Relaxed structures: ZrTiPd2

The outermost plane of Pd on both faces of a (110) film of ZrTiPd2 was replaced by Ni, Zn or Pt. The film has 24 atoms in its cell. They relaxed, at the in-plane lattice that an earlier step gave it.

A (110) film of ZrTiPd2, about 13 Å thick (on the ordered crystal's own axes), relaxed in PBEsol:
24
Lattice="7.0543 0 0 0 4.3354 0 0 0 23.825" pbc="T T F"
Ti 3.527 2.168 6.378
Zr 0 2.168 6.569
Pd 1.952 0 6.678
Pd 5.103 0 6.678
Ti 3.527 0 8.636
Pd 2.052 2.168 8.601
Pd 5.002 2.168 8.601
Zr 0 0 8.745
Pd 2.028 0 10.808
Pd 5.027 0 10.808
Zr 0 2.168 10.836
Ti 3.527 2.168 10.834
Zr 0 0 12.989
Ti 3.527 0 12.991
Pd 2.028 2.168 13.016
Pd 5.027 2.168 13.016
Zr 0 2.168 15.08
Pd 2.052 0 15.224
Pd 5.002 0 15.224
Ti 3.527 2.168 15.189
Pd 1.952 2.168 17.147
Pd 5.103 2.168 17.147
Zr 0 0 17.256
Ti 3.527 0 17.447

A (110) film of ZrTiPd2, about 13 Å thick (on the ordered crystal's own axes), with Ni for the outermost Pd, relaxed in PBEsol:
24
Lattice="7.0543 0 0 0 4.3354 0 0 0 24.0707" pbc="T T F"
Ti 3.527 2.168 6.603
Zr 0 2.168 6.764
Ni 2.01 0 6.977
Ni 5.044 0 6.977
Ti 3.527 0 8.727
Pd 2.031 2.168 8.746
Pd 5.024 2.168 8.746
Zr 0 0 8.854
Pd 2.029 0 10.944
Pd 5.026 0 10.944
Zr 0 2.168 10.965
Ti 3.527 2.168 10.956
Zr 0 0 13.105
Ti 3.527 0 13.115
Pd 2.029 2.168 13.127
Pd 5.026 2.168 13.127
Zr 0 2.168 15.216
Pd 2.031 0 15.325
Pd 5.024 0 15.325
Ti 3.527 2.168 15.344
Ni 2.01 2.168 17.094
Ni 5.044 2.168 17.094
Zr 0 0 17.307
Ti 3.527 0 17.468

A (110) film of ZrTiPd2, about 13 Å thick (on the ordered crystal's own axes), with Zn for the outermost Pd, spin-polarized, relaxed in PBEsol:
24
Lattice="7.0543 0 0 0 4.3354 0 0 0 24.0707" pbc="T T F"
Zn 1.827 0 6.626
Zn 5.228 0 6.626
Ti 3.527 2.168 6.599
Zr 0 2.168 6.805
Ti 3.527 0 8.681
Pd 2.002 2.168 8.77
Pd 5.053 2.168 8.77
Zr 0 0 8.933
Pd 2.049 0 10.941
Pd 5.006 0 10.941
Ti 3.527 2.168 10.931
Zr 0 2.168 10.99
Zr 0 0 13.081
Ti 3.527 0 13.14
Pd 2.049 2.168 13.13
Pd 5.006 2.168 13.13
Zr 0 2.168 15.138
Pd 2.002 0 15.301
Pd 5.053 0 15.301
Ti 3.527 2.168 15.39
Zr 0 0 17.265
Zn 1.827 2.168 17.445
Zn 5.228 2.168 17.445
Ti 3.527 0 17.472

A (110) film of ZrTiPd2, about 13 Å thick (on the ordered crystal's own axes), with Pt for the outermost Pd, relaxed in PBEsol:
24
Lattice="7.0543 0 0 0 4.3354 0 0 0 24.0707" pbc="T T F"
Ti 3.527 2.168 6.477
Zr 0 2.168 6.605
Pt 1.925 0 6.816
Pt 5.129 0 6.816
Ti 3.527 0 8.738
Zr 0 0 8.843
Pd 2.045 2.168 8.752
Pd 5.01 2.168 8.752
Pd 2.03 0 10.917
Pd 5.024 0 10.917
Zr 0 2.168 10.973
Ti 3.527 2.168 10.96
Zr 0 0 13.098
Ti 3.527 0 13.11
Pd 2.03 2.168 13.154
Pd 5.024 2.168 13.154
Zr 0 2.168 15.228
Pd 2.045 0 15.319
Pd 5.01 0 15.319
Ti 3.527 2.168 15.333
Pt 1.925 2.168 17.255
Pt 5.129 2.168 17.255
Zr 0 0 17.465
Ti 3.527 0 17.593
